Relaxed structures: MgPtAgGa

Hydrostatic pressure was applied to MgPtAgGa. The atoms and the lattice relaxed at each pressure.

MgPtAgGa (F-43m), at 2 GPa, relaxed in PBEsol (Quantum ESPRESSO):
{"group": "F-43m", "cell": {"a": 6.301}, "sites": [["Ag", "4d", 0.25, 0.25, 0.75], ["Ga", "4c", 0.25, 0.25, 0.25], ["Mg", "4b", 0, 0, 0.5], ["Pt", "4a", 0, 0, 0]]}

MgPtAgGa (F-43m), at 4 GPa, relaxed in PBEsol (Quantum ESPRESSO):
{"group": "F-43m", "cell": {"a": 6.271}, "sites": [["Ag", "4d", 0.25, 0.25, 0.75], ["Ga", "4c", 0.25, 0.25, 0.25], ["Mg", "4b", 0, 0, 0.5], ["Pt", "4a", 0, 0, 0]]}

MgPtAgGa (F-43m), at 8 GPa, relaxed in PBEsol (Quantum ESPRESSO):
{"group": "F-43m", "cell": {"a": 6.217}, "sites": [["Ag", "4d", 0.25, 0.25, 0.75], ["Ga", "4c", 0.25, 0.25, 0.25], ["Mg", "4b", 0, 0, 0.5], ["Pt", "4a", 0, 0, 0]]}
